Crystal record: TaRuAl (I4mm)

This crystal was derived from MoRuAl (I4mm) by replacing Mo by Ta.

Method
The geometry is from r2SCAN (our DFT code, 500 eV cutoff) under symmetry constraints. Values from PBEsol (our DFT code) follow a separate relaxation.

Computing times, on virtual CPUs of a shared AMD EPYC server
Method | k-points | One run
r2SCAN (our DFT code) | 13×13×13 | 46 s on 1 CPU
PBEsol (our DFT code) | 13×13×13 | 24 s on 1 CPU
MS2 (GPAW) | 13×13×13 | not given
HSE06 (our DFT code) | 11×11×11 | 57 s on 4 CPUs
RPA@r2SCAN (VASP) | n/a | not given
PBEsol+DMFT (w2dynamics) | 20×20×20 | not given
One run is the wall time to compute the 3-atom cell from scratch, at fixed geometry with those k-points, plus any analysis of its bands, orbitals and charges, which differs between methods. The RPA's time for a cell covers about twenty starts of its program, on the primitive cell and several k-meshes, which count as one run. DMFT's k-points and times are for primitive cells, which can have fewer atoms, and one run covers its bands and all the iterations of its loop.

The plasma energy is the unscreened one, from the bands' slopes on the Fermi surface, which was sampled on a fine grid of its own, and not on the k-mesh. It is not the plasmon's energy, which is shifted by transitions between bands. Among metals that have been measured, Drude fits to optical data mostly come within 10% of such values for simple and noble metals. They are up to about 40% lower for transition metals and their compounds, and lower still for strongly correlated ones. The mean over directions is a root mean square. Spin-orbit coupling can matter with Ta: in tests on metals with 5d elements, it lowered the plasma energy by 5% typically and 17% at most. The resistivity is only the part that phonons cause in a perfect, ordered crystal, by the Boltzmann equation with harmonic phonons and no thermal expansion. In tests, half of 74 compounds measured 1.1 to 2 times r2SCAN's value, or 1.2 to 2.1 times PBEsol's, in part from their defects. A quarter measured more, carbides often several times as much, and a few about a third less than was computed. Spin-orbit coupling is left out, and can matter with Ta: in tests with Ta, W, Re, Ir and Pt, leaving it out put the resistivity 4 to 36% low. The mean over directions is the inverse of the mean conductivity, and is near a polycrystal's value.

Structure
The crystal is tetragonal (I4mm). Its primitive cell in extended XYZ format, in Å:
3
Lattice="0 -3.0611 0 -3.0611 0 0 1.5306 -1.5306 -4.8652" pbc="T T T"
Al 0 -3.061 -3.093
Ta 0 -3.061 -0.06
Ru -1.531 -1.531 -1.593

Stability
At 0 K, r2SCAN finds no imaginary vibration in a supercell of 375 atoms. The RPA's numerical error is about 5 meV per atom in a crystal with a clear gap and 15 in one without, or at times three times that, so it doesn't resolve smaller differences. In RPA@r2SCAN (VASP), at the r2SCAN geometry, this crystal's formation energy from the elements is −0.453 eV/atom.

Properties
Property | Method and value
Formation energy (eV/atom) | r2SCAN gives −0.505, PBEsol gives −0.441
Volume per atom (Å³) | r2SCAN gives 15.20, PBEsol gives 15.03
Resistivity from phonons at 300 K (mean over directions), in μΩ cm | r2SCAN gives 28.6, PBEsol gives 33.4
Drude plasma energy (mean over directions), in eV | r2SCAN gives 2.89, PBEsol gives 2.83

It has no band gap in r2SCAN, and the states at the Fermi level are mainly Ta d and Ru d. It has none in HSE06 either. Dynamical mean-field theory (PBEsol+DMFT in w2dynamics; U = 4.7 eV and J = 0.62 eV on Ru d) describes the paramagnet at 600 K. Such results depend on U and J. The paramagnet is a Fermi liquid. It has a mass enhancement of 1.1 and no large unscreened d moment.